Crystal record: Ag2MnSn2F14 (C2/m)

The starting structure is that of Zr2Ag2ZnF14 (C2/m), with Zn replaced by Mn, and Zr replaced by Sn.

VASP relaxed the atoms and the lattice in PBE+U, with PBE PAW potentials (F, Mn_pv, Ag, Sn_d), a 520 eV cutoff, Gaussian smearing of 0.05 eV, U = 3.9 eV on Mn d and 4×4×3 k-points along the computed cell's own vectors. r2SCAN was run once at that geometry, with no U, from the same starting spins. The spins are collinear and spin–orbit coupling is left out, so no moment has an orbital part. An atom's moment is the part within a sphere round it, so the atoms' moments needn't add up to the cell's. In a test, such moments on V to Ni lay typically 0.2 to 0.4 μB from measured ordered moments.

Computing times, on virtual CPUs of a shared server
Method | k-points | Work | Runs | Total CPU time
PBE+U (VASP) | 4×4×3 | 1 cell of 19 atoms, relaxed | 5 | 4.4 h
r2SCAN (VASP) | 4×4×3 | 1 cell of 19 atoms, fixed geometry | 1 | 1.7 h
A total includes any relaxation, mostly from another method's geometry, and further runs for band edges, spin states, other properties or references, whose cells and meshes can differ.

In a metal, r2SCAN tends to overstate moments. The PBE+U formation energy is against the pure elements, each relaxed by the same method but with no U on Mn. It includes the fitted corrections of Wang et al. (2021) that the Materials Project uses: −0.462 eV for each F and −1.668 eV for each Mn. In a test on known compounds, such values lay typically 0.05 eV per atom from measured enthalpies, and over 0.18 in one case of ten. It doesn't show whether the crystal is stable against other compounds.

The crystal is monoclinic, C2/m (No. 12), with a = 9.184 Å, b = 6.743 Å, c = 9.309 Å, β = 90.7°. These and the sites are of the conventional cell, and the computed one has 19 atoms.

Element | Site | Position | Spin moment in PBE+U (μB) | Spin moment in r2SCAN (μB)
F | 2a | 0, 0, 0 | 0.00 | 0.00
F | 8j | 0.0820, 0.2951, 0.1432 | 0.00 | 0.02
F | 4i | 0.2988, 0, 0.1164 | 0.01 | 0.02
F | 4i | 0.0965, 0, 0.7145 | 0.00 | 0.00
F | 8j | 0.1797, 0.1785, 0.3775 | 0.00 | 0.00
F | 2d | 0, 1/2, 1/2 | 0.01 | 0.01
Mn | 2b | 0, 1/2, 0 | 4.53 | 4.38
Ag | 4i | 0.3085, 0, 0.6091 | 0.02 | 0.02
Sn | 4i | 0.1039, 0, 0.2070 | 0.02 | 0.02

Net spin moment of the 19-atom cell: PBE+U gives 4.84 μB, r2SCAN gives 4.73 μB
Formation energy: PBE+U gives −2.393 eV/atom
Volume: PBE+U gives 15.17 Å³ per atom

In PBE+U the state given has parallel spins, and no gap or one of under 0.1 eV. Its spins started with sizes of 5 μB on Mn. The crystal was relaxed from a start with parallel spins. No other order was tried, so the true one is left open. The relaxation kept the symmetry of the atoms and their starting spins. Any distortions of under 0.02 Å were then averaged out.